Sr3Ga3Si2GeH3 (R3)

Sr3Ga3Si2GeH3 was built from SrGaGeH (P3m1) by replacing 66.7% of the Ge by Si in an ordered pattern.

Method
We optimised the atoms and lattice with plane-wave PBEsol in VASP, keeping the symmetry. For comparison we relaxed it with the machine-learned potential PET-OMAD-S and LDA (Quantum ESPRESSO).

Computing times, on virtual CPUs of a shared server
Method | k-points | One run
PBEsol (VASP) | 4×4×4 | not given
LDA (Quantum ESPRESSO) | 4×4×4 | 1.9 min on 4 CPUs
PET-OMAD-S | n/a | under 1 s on 1 CPU
One run is the wall time to compute the 12-atom cell from scratch, at fixed geometry with those k-points, plus any analysis of its bands, orbitals and charges, which differs between methods.

The thermal expansion is from quasi-harmonic theory to first order, for the perfect crystal. Against 85 measured crystals, PBEsol's mean coefficient was typically 8% off in insulators and 12% in metals, mostly too low, and one time in ten a quarter off or more. The phonons were computed in supercells, with k-meshes of their own. The learned potential's expansion is only a rough guide: typically 10% off PBEsol's, and at times a third or more.

Properties
Property | Method and value
Band gap (eV) | PBEsol gives 0.30, LDA gives 0.24
Formation energy (eV/atom) | PBEsol gives −0.490, PET-OMAD-S gives −0.492, LDA gives −0.557
Volume per atom (Å³) | PBEsol gives 18.26, PET-OMAD-S gives 18.21, LDA gives 17.56
Mean linear thermal expansion coefficient at 300 K (10⁻⁶/K) | PBEsol gives 13.8, PET-OMAD-S gives 18.4

In PBEsol the gap is indirect; the valence edge is mainly H s and Si p.

Stability
At 0 K, PBEsol finds no imaginary vibration at the zone centre.

Structure
The crystal is trigonal (R3). Its primitive cell in extended XYZ format, in Å:
12
Lattice="4.1662 0 4.8579 -2.0831 3.608 4.8579 -2.0831 -3.608 4.8579" pbc="T T T"
H -0.004 -2.408 9.288
H 2.087 1.201 9.288
H -2.084 1.207 9.288
Ga -0.001 -2.43 7.538
Ga 2.105 1.213 7.538
Ga -2.103 1.216 7.538
Si 0 0 2.169
Si 0 0 11.89
Ge 0 0 6.979
Sr 2.075 -1.204 9.709
Sr -2.08 -1.195 9.709
Sr 0.005 2.399 9.709